Relaxed structures: LiBeAs

In LiBeAs, one As atom in 8 was replaced by P or Ge. All runs used one cell of 24 atoms, in which the atoms and the lattice relaxed.

P substituting for As in LiBeAs (P4/nmm), 1 in 8, relaxed in PBEsol (GPAW):
{"group": "I4mm", "cell": {"a": 7.422, "c": 12.318}, "sites": [["As", "2a", 0, 0, 0.8862], ["As", "4b", 0, 0.5, 0.3866], ["As", "8c", 0.2497, 0.2497, 0.1121], ["Be", "8d", 0, 0.2462, 0.499], ["Be", "8d", 0, 0.2493, 0.9993], ["Li", "2a", 0, 0, 0.1791], ["Li", "2a", 0, 0, 0.6739], ["Li", "4b", 0, 0.5, 0.1721], ["Li", "8c", 0.2476, 0.2476, 0.3268], ["P", "2a", 0, 0, 0.3943]]}

Ge substituting for As in LiBeAs (P4/nmm), 1 in 8, relaxed in PBEsol (GPAW):
{"group": "I4mm", "cell": {"a": 7.395, "c": 12.546}, "sites": [["As", "2a", 0, 0, 0.8888], ["As", "4b", 0, 0.5, 0.389], ["As", "8c", 0.2497, 0.2497, 0.1125], ["Be", "8d", 0, 0.2437, 0.5012], ["Be", "8d", 0, 0.2509, 0.9994], ["Ge", "2a", 0, 0, 0.3817], ["Li", "2a", 0, 0, 0.1744], ["Li", "2a", 0, 0, 0.6747], ["Li", "4b", 0, 0.5, 0.1747], ["Li", "8c", 0.248, 0.248, 0.3251]]}
